Relaxed structures: InGaSe2

The amount of Si in InGaSe2 was varied, by putting it in place of one Ga atom in cells of 32 and 16 atoms. In each cell the atoms and the lattice relaxed.

InGaSe2 (P4/mmm), relaxed in PBEsol (GPAW):
{"group": "P4/mmm", "cell": {"a": 3.988, "c": 5.617}, "sites": [["Ga", "1a", 0, 0, 0], ["In", "1d", 0.5, 0.5, 0.5], ["Se", "1b", 0, 0, 0.5], ["Se", "1c", 0.5, 0.5, 0]]}

InGaSe2 (P4/mmm), relaxed in rSCAN (VASP):
{"group": "P4/mmm", "cell": {"a": 4.04, "c": 5.669}, "sites": [["Ga", "1a", 0, 0, 0], ["In", "1d", 0.5, 0.5, 0.5], ["Se", "1b", 0, 0, 0.5], ["Se", "1c", 0.5, 0.5, 0]]}

Si substituting for Ga in InGaSe2 (P4/mmm), 12.5% Si, relaxed in PBEsol (GPAW):
32
Lattice="7.9803 0 5.6274 0.0005 7.9717 5.6267 0.0005 -7.9717 5.6267" pbc="T T T"
Ga 0.008 -3.989 5.618
Se 2.008 -1.991 5.621
Ga 3.982 0 5.619
Si 7.915 0 5.616
Se 2.008 1.99 5.621
Ga 0.008 3.988 5.618
In 1.993 -5.983 8.43
Se 0 -3.986 8.431
Se 3.996 -3.986 8.433
In 1.993 -1.99 8.435
In 5.983 -1.997 8.435
Se 3.996 0 8.428
Se 7.975 0 8.373
In 1.993 1.989 8.435
In 5.983 1.996 8.435
Se 0 3.985 8.431
Se 3.996 3.985 8.433
In 1.993 5.982 8.43
Se 6.07 -6.063 11.246
Ga 3.951 -3.953 11.246
Se 1.986 -1.977 11.246
Se 5.983 -2.017 11.247
Ga 3.985 0 11.245
Ga 7.974 0 11.241
Se 1.986 1.976 11.246
Se 5.983 2.016 11.247
Ga 3.951 3.953 11.246
Se 6.07 6.063 11.246
In 5.982 -1.998 14.055
Se 3.997 0 14.062
Se 7.974 0 14.147
In 5.982 1.997 14.055

Si substituting for Ga in InGaSe2 (P4/mmm), 25% Si, relaxed in PBEsol (GPAW):
{"group": "I4/mmm", "cell": {"a": 7.978, "c": 11.227}, "sites": [["Ga", "2b", 0, 0, 0.5], ["Ga", "4c", 0, 0.5, 0], ["In", "8f", 0.25, 0.25, 0.25], ["Se", "4d", 0, 0.5, 0.25], ["Se", "4e", 0, 0, 0.2429], ["Se", "8h", 0.2432, 0.2432, 0], ["Si", "2a", 0, 0, 0]]}

Si substituting for Ga in InGaSe2 (P4/mmm), 25% Si, relaxed in rSCAN (VASP):
{"group": "I4/mmm", "cell": {"a": 8.068, "c": 11.332}, "sites": [["Ga", "2b", 0, 0, 0.5], ["Ga", "4c", 0, 0.5, 0], ["In", "8f", 0.25, 0.25, 0.25], ["Se", "4d", 0, 0.5, 0.25], ["Se", "4e", 0, 0, 0.2429], ["Se", "8h", 0.2432, 0.2432, 0], ["Si", "2a", 0, 0, 0]]}
